Crystal record: CuZn2AlS4 (I-42m)

CuZn2AlS4 was built from CuZn2GaS4 (I-42m) by replacing Ga by Al.

Method
Structure relaxed by PBEsol in the program GPAW. Relaxed separately: the machine-learned potential PET-MAD-S 1.6.

Computing times, on virtual CPUs of a shared server
Method | k-points | One run
PBEsol (GPAW) | 6×6×6 | 6.6 min on 2 CPUs
PET-MAD-S 1.6 | n/a | under 1 s on 1 CPU
One run is the wall time to compute the 8-atom cell from scratch, at fixed geometry with those k-points, plus any analysis of its bands, orbitals and charges, which differs between methods.

The formation energy's elemental references include the S8 molecule.

Structure
The crystal is tetragonal (I-42m). Its primitive cell in extended XYZ format, in Å:
8
Lattice="-2.6566 2.6566 5.3009 2.6566 -2.6566 5.3009 2.6566 2.6566 -5.3009" pbc="T T T"
S 1.336 1.336 4.01
S 1.336 -1.336 6.592
S 1.321 1.321 -1.291
S -1.336 1.336 6.592
Cu 0 0 5.301
Zn 0 2.657 2.65
Zn 2.657 0 2.65
Al 0 0 0

Al has 4 S at 2.27 Å; Zn has 4 S at 2.32 Å; Cu has 4 S at 2.29 Å.

Properties
Property | PBEsol | PET-MAD-S 1.6
Band gap (eV) | 1.69 | n/a
Formation energy (eV/atom) | −0.833 | −1.007
Volume per atom (Å³) | 18.71 | 19.00
Bulk modulus (GPa) | n/a | 76
Harmonic-mean electron mass (m_e) | 0.185 | n/a
Harmonic-mean hole mass (m_e) | 0.55 | n/a

In PBEsol the gap is direct; the valence edge is mainly Cu d and S p; the conduction edge is mainly S s and Zn s.

Stability
At 0 K, PET-MAD-S 1.6 finds no imaginary vibration in a supercell of 64 atoms.